Relaxed structures: SnPbGe2Se4

In strained SnPbGe2Se4, one Ge atom in 8 (site 2 of 2) was replaced by Ga, In or Sb. All runs used one cell of 32 atoms, in which the atoms and the lattice normal to the strained plane relaxed.

SnPbGe2Se4 (Pm), under +2.25% of biaxial strain in the (001) plane (on the ordered crystal's own axes), relaxed in rVV10:
{"group": "Pm", "cell": {"a": 4.625, "b": 4.242, "c": 11.488, "beta": 90.25}, "sites": [["Ge", "1a", 0.1377, 0, 0.6157], ["Ge", "1b", 0.6399, 0.5, 0.3784], ["Pb", "1b", 0.898, 0.5, 0.8645], ["Se", "1a", 0.4594, 0, 0.8926], ["Se", "1a", 0.9988, 0, 0.3987], ["Se", "1b", 0.4962, 0.5, 0.5997], ["Se", "1b", 0.9803, 0.5, 0.1164], ["Sn", "1a", 0.3897, 0, 0.134]]}

Ga substituting for Ge (site 2 of 2) in SnPbGe2Se4 (Pm), under +2.25% of biaxial strain in the (001) plane (on the ordered crystal's own axes), 1 in 8, relaxed in rVV10:
32
Lattice="0 9.2499 0.0018 8.4848 4.625 0.0009 0 -0.0884 -11.4725" pbc="T T T"
Se 0.002 2.027 -10.305
Se 4.24 11.277 -10.304
Se 4.244 6.647 -10.201
Se 8.483 11.272 -10.201
Pb 2.121 4.003 -9.869
Pb 6.369 4.062 -9.91
Pb 2.121 8.687 -9.882
Pb 6.359 8.687 -9.909
Ge 0.057 0.618 -7.081
Ge 4.185 9.868 -7.08
Ge 4.292 5.19 -7.015
Ge 8.435 9.815 -7.014
Se 2.121 6.825 -6.92
Se 6.431 6.897 -6.939
Se 6.296 11.522 -6.938
Se 2.121 2.278 -6.803
Se 0.022 9.164 -4.597
Se 4.221 9.164 -4.597
Se 4.377 4.707 -4.528
Se 8.35 9.332 -4.527
Ge 2.121 7.487 -4.404
Ge 6.346 7.55 -4.393
Ge 6.381 12.175 -4.392
Ga 2.121 3.121 -4.125
Sn 0.034 1.729 -1.612
Sn 4.208 10.979 -1.61
Sn 4.265 6.426 -1.488
Sn 8.462 11.051 -1.487
Se 6.38 4.509 -1.356
Se 6.347 9.134 -1.355
Se 2.121 4.555 -1.342
Se 2.121 9.077 -1.335

In substituting for Ge (site 2 of 2) in SnPbGe2Se4 (Pm), under +2.25% of biaxial strain in the (001) plane (on the ordered crystal's own axes), 1 in 8, relaxed in rVV10:
32
Lattice="0 9.25 -0.0017 8.4848 4.625 -0.0008 0 -0.084 -11.506" pbc="T T T"
Se 0.004 2.021 -10.326
Se 4.245 6.64 -10.254
Se 4.239 11.271 -10.328
Se 8.482 11.265 -10.255
Pb 2.121 3.982 -9.87
Pb 6.372 4.054 -9.947
Pb 2.121 8.659 -9.905
Pb 6.355 8.679 -9.948
Ge 0.052 0.621 -7.117
Ge 4.307 5.195 -7.059
Ge 8.42 9.82 -7.059
Ge 4.19 9.871 -7.118
Se 6.436 6.906 -6.972
Se 6.291 11.531 -6.973
Se 2.121 6.811 -6.942
Se 2.121 2.289 -6.826
Se 4.461 4.758 -4.565
Se 0.036 9.168 -4.633
Se 4.206 9.168 -4.633
Se 8.267 9.383 -4.566
Ge 2.121 7.49 -4.43
Ge 6.315 7.55 -4.42
Ge 6.412 12.175 -4.421
In 2.121 3.15 -4.017
Sn 0.022 1.702 -1.59
Sn 4.221 10.952 -1.592
Sn 4.269 6.453 -1.519
Sn 8.458 11.078 -1.519
Se 6.37 4.501 -1.352
Se 6.357 9.126 -1.352
Se 2.121 4.569 -1.315
Se 2.121 9.067 -1.315

Sb substituting for Ge (site 2 of 2) in SnPbGe2Se4 (Pm), under +2.25% of biaxial strain in the (001) plane (on the ordered crystal's own axes), 1 in 8, relaxed in rVV10:
32
Lattice="0 9.2502 -0.0134 8.4848 4.6251 -0.0067 0 -0.0692 -11.5143" pbc="T T T"
Se 0.003 2.029 -10.297
Se 0.007 6.634 -10.288
Se 4.236 6.634 -10.288
Se 4.239 11.279 -10.31
Pb 6.374 4.053 -9.951
Pb 6.353 8.678 -9.958
Pb 2.121 4.024 -9.922
Pb 2.121 8.678 -9.944
Ge 0.014 0.62 -7.119
Ge 4.261 5.227 -7.115
Ge 4.228 9.87 -7.132
Ge 8.466 9.852 -7.121
Se 6.361 11.523 -6.951
Se 2.121 2.296 -6.882
Se 2.121 6.866 -6.931
Se 6.366 6.898 -6.945
Se 4.436 4.695 -4.573
Se 0.055 9.236 -4.63
Se 4.188 9.236 -4.63
Se 8.291 9.32 -4.58
Ge 2.121 7.552 -4.392
Ge 6.225 7.551 -4.386
Ge 6.502 12.176 -4.392
Sb 2.121 3.167 -4.152
Sn 4.271 6.426 -1.552
Sn 8.48 6.357 -1.564
Sn 4.248 10.982 -1.57
Sn 8.456 11.051 -1.559
Se 2.121 4.535 -1.389
Se 6.37 9.112 -1.354
Se 6.357 4.487 -1.347
Se 2.121 9.105 -1.339
